Relaxed structures: Ca3AuAl3Ge2

One point defect at a time was put into Ca3AuAl3Ge2: Ca vacancy; Ge-on-Ca antisite; B interstitial. The perfect cell has 27 atoms. Its lattice was held, and the atoms relaxed.

Ca3AuAl3Ge2 (P31m), relaxed in r2SCAN:
{"group": "P31m", "cell": {"a": 6.996, "c": 4.38}, "sites": [["Al", "3c", 0, 0.2372, 0.5], ["Au", "1a", 0, 0, 0.9999], ["Ca", "3c", 0, 0.5733, 0.0001], ["Ge", "2b", "1/3", "2/3", 0.5]]}

Ca3AuAl3Ge2 (P31m), relaxed in PBEsol:
{"group": "P31m", "cell": {"a": 6.955, "c": 4.346}, "sites": [["Al", "3c", 0, 0.2382, 0.4999], ["Au", "1a", 0, 0, 0.9999], ["Ca", "3c", 0, 0.573, 0.0001], ["Ge", "2b", "1/3", "2/3", 0.5]]}

A neutral Ca vacancy in Ca3AuAl3Ge2 (P31m), 27-atom cell, relaxed in r2SCAN:
26
Lattice="6.9964 0 4.3796 -3.4982 6.0591 4.3796 -3.4982 -6.0591 4.3796" pbc="T T T"
Al -0.88 1.525 2.078
Al -0.842 -1.415 2.183
Al 1.646 0.022 2.183
Ca -2.042 -3.451 4.377
Ca 1.493 -2.586 4.369
Ca -3.028 -0.046 4.382
Au -0.003 0.005 4.367
Ca 4.01 0.043 4.377
Ca 1.554 2.6 4.382
Ca -1.988 3.443 4.387
Au -3.488 6.041 4.376
Ge 0.007 -4.027 6.563
Ge -3.502 -2.023 6.572
Ge 3.484 -2.02 6.563
Al -0.806 -1.468 6.604
Al 1.674 -0.037 6.604
Al -0.813 1.408 6.556
Ge -3.506 2.008 6.575
Ge 3.503 2.021 6.572
Ge 0.014 4.04 6.575
Al 2.625 -4.547 6.696
Ca -2.986 -0.003 8.763
Au 0.02 -0.034 8.768
Ca 1.496 2.585 8.763
Al -0.788 -1.451 10.92
Al 1.65 -0.043 10.92

A neutral Ca vacancy in Ca3AuAl3Ge2 (P31m), 27-atom cell, relaxed in PBEsol:
26
Lattice="6.9548 0 4.3463 -3.4774 6.023 4.3463 -3.4774 -6.023 4.3463" pbc="T T T"
Al -0.871 1.509 2.067
Al -0.841 -1.417 2.169
Al 1.647 0.02 2.169
Ca -2.025 -3.434 4.346
Ca 1.484 -2.571 4.339
Ca -3.008 -0.039 4.346
Au -0.005 0.008 4.334
Ca 3.986 0.037 4.346
Ca 1.537 2.585 4.346
Au -3.464 5.999 4.343
Ca -1.974 3.419 4.351
Ge 0.01 -4.002 6.521
Ge -3.482 -2.01 6.514
Ge 3.461 -2.01 6.521
Al -0.815 1.411 6.512
Ge -3.485 1.999 6.525
Ge 3.482 2.011 6.514
Ge 0.012 4.017 6.525
Al 2.614 -4.527 6.633
Al -0.807 -1.459 6.552
Al 1.667 -0.03 6.552
Ca -2.971 -0.002 8.697
Au 0.017 -0.03 8.702
Ca 1.487 2.572 8.697
Al -0.79 -1.446 10.836
Al 1.647 -0.039 10.836

A neutral Ge-on-Ca antisite in Ca3AuAl3Ge2 (P31m), 27-atom cell, relaxed in r2SCAN:
27
Lattice="6.9964 0 4.3796 -3.4982 6.0591 4.3796 -3.4982 -6.0591 4.3796" pbc="T T T"
Al -0.858 1.486 2.148
Al -0.838 -1.423 2.198
Al 1.652 0.014 2.198
Ca -2.079 -3.459 4.378
Ca 1.481 -2.566 4.356
Ca -3.032 -0.025 4.365
Au -0.008 0.014 4.365
Ca 4.035 0.071 4.378
Ca 1.538 2.613 4.365
Ca -1.995 3.455 4.408
Au -3.485 6.036 4.394
Ge 0.02 -4.02 6.546
Ge 3.471 -2.028 6.546
Al -0.829 -1.445 6.529
Al 1.666 -0.004 6.529
Ge -3.527 -2.014 6.577
Al -0.812 1.406 6.563
Ge -3.497 2.005 6.584
Ge 3.508 2.047 6.577
Ge 0.012 4.031 6.584
Ge 1.481 -2.565 8.745
Au 0.082 -0.142 8.756
Ca -2.952 0 8.778
Ca 1.476 2.557 8.778
Al -0.829 -1.441 10.98
Al 1.663 -0.003 10.98
Al -0.842 1.459 11.01

A neutral Ge-on-Ca antisite in Ca3AuAl3Ge2 (P31m), 27-atom cell, relaxed in PBEsol:
27
Lattice="6.9548 0 4.3463 -3.4774 6.023 4.3463 -3.4774 -6.023 4.3463" pbc="T T T"
Al -0.851 1.474 2.134
Al -0.837 -1.424 2.181
Al 1.652 0.013 2.181
Ca -2.064 -3.439 4.346
Ca 1.472 -2.55 4.325
Ca -3.016 -0.023 4.33
Au -0.01 0.018 4.332
Ca 4.01 0.068 4.346
Ca 1.528 2.6 4.33
Ca -1.981 3.432 4.372
Au -3.464 6 4.36
Ge 0.023 -3.994 6.501
Ge -3.507 -2.003 6.523
Ge 3.447 -2.017 6.501
Al -0.829 -1.438 6.479
Al 1.66 -0.001 6.479
Al -0.812 1.407 6.52
Ge -3.476 1.996 6.534
Ge 3.488 2.036 6.523
Ge 0.01 4.008 6.534
Ge 1.475 -2.555 8.682
Au 0.078 -0.135 8.69
Ca -2.938 0 8.711
Ca 1.468 2.544 8.711
Al -0.826 -1.438 10.896
Al 1.658 -0.003 10.896
Al -0.836 1.448 10.916

A neutral B interstitial in Ca3AuAl3Ge2 (P31m), 27-atom cell, relaxed in r2SCAN:
{"group": "R3m", "cell": {"a": 12.118, "c": 13.139}, "sites": [["Al", "9b", 0.1664, 0.0832, 0.5101], ["Al", "9b", 0.1664, 0.0832, 0.1974], ["Al", "9b", 0.1722, 0.0861, 0.8225], ["Au", "3a", 0, 0, 0.3608], ["Au", "3a", 0, 0, 0.6653], ["Au", "3a", 0, 0, 0.9478], ["B", "3a", 0, 0, 0.1058], ["Ca", "9b", 0.046, 0.523, 0.3394], ["Ca", "9b", 0.0537, 0.5269, 0.0087], ["Ca", "9b", 0.0717, 0.5359, 0.6841], ["Ge", "18c", 0.0016, 0.3334, 0.8432]]}

A neutral B interstitial in Ca3AuAl3Ge2 (P31m), 27-atom cell, relaxed in PBEsol:
{"group": "R3m", "cell": {"a": 12.046, "c": 13.039}, "sites": [["Al", "9b", 0.167, 0.0835, 0.5016], ["Al", "9b", 0.1675, 0.0838, 0.1893], ["Al", "9b", 0.1723, 0.0861, 0.8128], ["Au", "3a", 0, 0, 0.3519], ["Au", "3a", 0, 0, 0.6566], ["Au", "3a", 0, 0, 0.9399], ["B", "3a", 0, 0, 0.0977], ["Ca", "9b", 0.0453, 0.5226, 0.3308], ["Ca", "9b", 0.054, 0.527, 0.0001], ["Ca", "9b", 0.0717, 0.5358, 0.6762], ["Ge", "18c", 0.0002, 0.3352, 0.5015]]}
